Relaxed structures: HfNb6C2N5

Hydrostatic pressure was applied to HfNb6C2N5. The atoms and the lattice relaxed at each pressure.

HfNb6C2N5 (Imm2), unstable to distortion according to a learned potential, relaxed in PBEsol:
{"group": "Imm2", "cell": {"a": 3.13, "b": 4.4, "c": 21.998}, "sites": [["C", "2a", 0, 0, 0.1408], ["C", "2a", 0, 0, 0.7133], ["Hf", "2b", 0, 0.5, 0.2854], ["N", "2a", 0, 0, 0.2884], ["N", "2a", 0, 0, 0.432], ["N", "2a", 0, 0, 0.5704], ["N", "2a", 0, 0, 0.8567], ["N", "2a", 0, 0, 0.998], ["Nb", "2b", 0, 0.5, 0.0007], ["Nb", "2b", 0, 0.5, 0.1439], ["Nb", "2b", 0, 0.5, 0.4264], ["Nb", "2b", 0, 0.5, 0.5711], ["Nb", "2b", 0, 0.5, 0.7097], ["Nb", "2b", 0, 0.5, 0.8633]]}

HfNb6C2N5 (Imm2), unstable to distortion according to a learned potential, relaxed in r2SCAN+D3(BJ):
{"group": "Imm2", "cell": {"a": 3.141, "b": 4.406, "c": 22.13}, "sites": [["C", "2a", 0, 0, 0.1404], ["C", "2a", 0, 0, 0.7137], ["Hf", "2b", 0, 0.5, 0.2852], ["N", "2a", 0, 0, 0.2888], ["N", "2a", 0, 0, 0.433], ["N", "2a", 0, 0, 0.5706], ["N", "2a", 0, 0, 0.8556], ["N", "2a", 0, 0, 0.9975], ["Nb", "2b", 0, 0.5, 0.0012], ["Nb", "2b", 0, 0.5, 0.1446], ["Nb", "2b", 0, 0.5, 0.4251], ["Nb", "2b", 0, 0.5, 0.5712], ["Nb", "2b", 0, 0.5, 0.7086], ["Nb", "2b", 0, 0.5, 0.8646]]}

HfNb6C2N5 (Imm2), unstable to distortion according to a learned potential, relaxed in HISS:
{"group": "Imm2", "cell": {"a": 3.124, "b": 4.376, "c": 22.082}, "sites": [["C", "2a", 0, 0, 0.1402], ["C", "2a", 0, 0, 0.7132], ["Hf", "2b", 0, 0.5, 0.2851], ["N", "2a", 0, 0, 0.2887], ["N", "2a", 0, 0, 0.4337], ["N", "2a", 0, 0, 0.5711], ["N", "2a", 0, 0, 0.8554], ["N", "2a", 0, 0, 0.9974], ["Nb", "2b", 0, 0.5, 0.0018], ["Nb", "2b", 0, 0.5, 0.1444], ["Nb", "2b", 0, 0.5, 0.4245], ["Nb", "2b", 0, 0.5, 0.5709], ["Nb", "2b", 0, 0.5, 0.708], ["Nb", "2b", 0, 0.5, 0.8655]]}

HfNb6C2N5 (Imm2), at 4 GPa, relaxed in r2SCAN:
{"group": "Imm2", "cell": {"a": 3.139, "b": 4.405, "c": 22.112}, "sites": [["C", "2a", 0, 0, 0.1404], ["C", "2a", 0, 0, 0.7137], ["Hf", "2b", 0, 0.5, 0.2852], ["N", "2a", 0, 0, 0.2887], ["N", "2a", 0, 0, 0.433], ["N", "2a", 0, 0, 0.5706], ["N", "2a", 0, 0, 0.8556], ["N", "2a", 0, 0, 0.9975], ["Nb", "2b", 0, 0.5, 0.0012], ["Nb", "2b", 0, 0.5, 0.1446], ["Nb", "2b", 0, 0.5, 0.4251], ["Nb", "2b", 0, 0.5, 0.5712], ["Nb", "2b", 0, 0.5, 0.7087], ["Nb", "2b", 0, 0.5, 0.8645]]}

HfNb6C2N5 (Imm2), at 4 GPa, relaxed in PBEsol:
{"group": "Imm2", "cell": {"a": 3.117, "b": 4.383, "c": 21.894}, "sites": [["C", "2a", 0, 0, 0.1408], ["C", "2a", 0, 0, 0.7133], ["Hf", "2b", 0, 0.5, 0.2855], ["N", "2a", 0, 0, 0.2882], ["N", "2a", 0, 0, 0.4319], ["N", "2a", 0, 0, 0.5704], ["N", "2a", 0, 0, 0.8568], ["N", "2a", 0, 0, 0.9981], ["Nb", "2b", 0, 0.5, 0.0007], ["Nb", "2b", 0, 0.5, 0.1437], ["Nb", "2b", 0, 0.5, 0.4266], ["Nb", "2b", 0, 0.5, 0.5711], ["Nb", "2b", 0, 0.5, 0.7099], ["Nb", "2b", 0, 0.5, 0.863]]}

HfNb6C2N5 (Imm2), at 8 GPa, relaxed in r2SCAN:
{"group": "Imm2", "cell": {"a": 3.126, "b": 4.389, "c": 22.015}, "sites": [["C", "2a", 0, 0, 0.1405], ["C", "2a", 0, 0, 0.7137], ["Hf", "2b", 0, 0.5, 0.2852], ["N", "2a", 0, 0, 0.2886], ["N", "2a", 0, 0, 0.4329], ["N", "2a", 0, 0, 0.5707], ["N", "2a", 0, 0, 0.8557], ["N", "2a", 0, 0, 0.9975], ["Nb", "2b", 0, 0.5, 0.0012], ["Nb", "2b", 0, 0.5, 0.1445], ["Nb", "2b", 0, 0.5, 0.4252], ["Nb", "2b", 0, 0.5, 0.5712], ["Nb", "2b", 0, 0.5, 0.709], ["Nb", "2b", 0, 0.5, 0.8643]]}

HfNb6C2N5 (Imm2), at 8 GPa, relaxed in PBEsol:
{"group": "Imm2", "cell": {"a": 3.105, "b": 4.368, "c": 21.799}, "sites": [["C", "2a", 0, 0, 0.1409], ["C", "2a", 0, 0, 0.7133], ["Hf", "2b", 0, 0.5, 0.2855], ["N", "2a", 0, 0, 0.2881], ["N", "2a", 0, 0, 0.4317], ["N", "2a", 0, 0, 0.5704], ["N", "2a", 0, 0, 0.8569], ["N", "2a", 0, 0, 0.9982], ["Nb", "2b", 0, 0.5, 0.0006], ["Nb", "2b", 0, 0.5, 0.1436], ["Nb", "2b", 0, 0.5, 0.4268], ["Nb", "2b", 0, 0.5, 0.5711], ["Nb", "2b", 0, 0.5, 0.7103], ["Nb", "2b", 0, 0.5, 0.8626]]}

HfNb6C2N5 (Imm2), at 12 GPa, relaxed in r2SCAN:
{"group": "Imm2", "cell": {"a": 3.114, "b": 4.374, "c": 21.921}, "sites": [["C", "2a", 0, 0, 0.1405], ["C", "2a", 0, 0, 0.7137], ["Hf", "2b", 0, 0.5, 0.2852], ["N", "2a", 0, 0, 0.2885], ["N", "2a", 0, 0, 0.4328], ["N", "2a", 0, 0, 0.5707], ["N", "2a", 0, 0, 0.8557], ["N", "2a", 0, 0, 0.9976], ["Nb", "2b", 0, 0.5, 0.0012], ["Nb", "2b", 0, 0.5, 0.1444], ["Nb", "2b", 0, 0.5, 0.4254], ["Nb", "2b", 0, 0.5, 0.5711], ["Nb", "2b", 0, 0.5, 0.7092], ["Nb", "2b", 0, 0.5, 0.864]]}

HfNb6C2N5 (Imm2), at 12 GPa, relaxed in PBEsol:
{"group": "Imm2", "cell": {"a": 3.094, "b": 4.352, "c": 21.705}, "sites": [["C", "2a", 0, 0, 0.141], ["C", "2a", 0, 0, 0.7133], ["Hf", "2b", 0, 0.5, 0.2856], ["N", "2a", 0, 0, 0.288], ["N", "2a", 0, 0, 0.4316], ["N", "2a", 0, 0, 0.5704], ["N", "2a", 0, 0, 0.857], ["N", "2a", 0, 0, 0.9982], ["Nb", "2b", 0, 0.5, 0.0006], ["Nb", "2b", 0, 0.5, 0.1435], ["Nb", "2b", 0, 0.5, 0.4269], ["Nb", "2b", 0, 0.5, 0.571], ["Nb", "2b", 0, 0.5, 0.7106], ["Nb", "2b", 0, 0.5, 0.8623]]}

HfNb6C2N5 (Imm2), at 16 GPa, relaxed in r2SCAN:
{"group": "Imm2", "cell": {"a": 3.102, "b": 4.358, "c": 21.832}, "sites": [["C", "2a", 0, 0, 0.1406], ["C", "2a", 0, 0, 0.7137], ["Hf", "2b", 0, 0.5, 0.2852], ["N", "2a", 0, 0, 0.2884], ["N", "2a", 0, 0, 0.4328], ["N", "2a", 0, 0, 0.5708], ["N", "2a", 0, 0, 0.8558], ["N", "2a", 0, 0, 0.9976], ["Nb", "2b", 0, 0.5, 0.0012], ["Nb", "2b", 0, 0.5, 0.1443], ["Nb", "2b", 0, 0.5, 0.4255], ["Nb", "2b", 0, 0.5, 0.571], ["Nb", "2b", 0, 0.5, 0.7095], ["Nb", "2b", 0, 0.5, 0.8638]]}

HfNb6C2N5 (Imm2), at 16 GPa, relaxed in PBEsol:
{"group": "Imm2", "cell": {"a": 3.082, "b": 4.337, "c": 21.631}, "sites": [["C", "2a", 0, 0, 0.141], ["C", "2a", 0, 0, 0.7133], ["Hf", "2b", 0, 0.5, 0.2856], ["N", "2a", 0, 0, 0.2879], ["N", "2a", 0, 0, 0.4316], ["N", "2a", 0, 0, 0.5705], ["N", "2a", 0, 0, 0.857], ["N", "2a", 0, 0, 0.9982], ["Nb", "2b", 0, 0.5, 0.0006], ["Nb", "2b", 0, 0.5, 0.1435], ["Nb", "2b", 0, 0.5, 0.427], ["Nb", "2b", 0, 0.5, 0.5709], ["Nb", "2b", 0, 0.5, 0.7107], ["Nb", "2b", 0, 0.5, 0.8622]]}

HfNb6C2N5 (Imm2), at 16 GPa, relaxed in r2SCAN+D3(BJ):
{"group": "Imm2", "cell": {"a": 3.092, "b": 4.346, "c": 21.749}, "sites": [["C", "2a", 0, 0, 0.1406], ["C", "2a", 0, 0, 0.7137], ["Hf", "2b", 0, 0.5, 0.2853], ["N", "2a", 0, 0, 0.2883], ["N", "2a", 0, 0, 0.4326], ["N", "2a", 0, 0, 0.5708], ["N", "2a", 0, 0, 0.8558], ["N", "2a", 0, 0, 0.9977], ["Nb", "2b", 0, 0.5, 0.0011], ["Nb", "2b", 0, 0.5, 0.1442], ["Nb", "2b", 0, 0.5, 0.4256], ["Nb", "2b", 0, 0.5, 0.571], ["Nb", "2b", 0, 0.5, 0.7097], ["Nb", "2b", 0, 0.5, 0.8636]]}

HfNb6C2N5 (Imm2), at 16 GPa, relaxed in HISS:
{"group": "Imm2", "cell": {"a": 3.079, "b": 4.321, "c": 21.714}, "sites": [["C", "2a", 0, 0, 0.1404], ["C", "2a", 0, 0, 0.7133], ["Hf", "2b", 0, 0.5, 0.2852], ["N", "2a", 0, 0, 0.2884], ["N", "2a", 0, 0, 0.4334], ["N", "2a", 0, 0, 0.5713], ["N", "2a", 0, 0, 0.8556], ["N", "2a", 0, 0, 0.9974], ["Nb", "2b", 0, 0.5, 0.0017], ["Nb", "2b", 0, 0.5, 0.1441], ["Nb", "2b", 0, 0.5, 0.425], ["Nb", "2b", 0, 0.5, 0.5707], ["Nb", "2b", 0, 0.5, 0.7089], ["Nb", "2b", 0, 0.5, 0.8646]]}
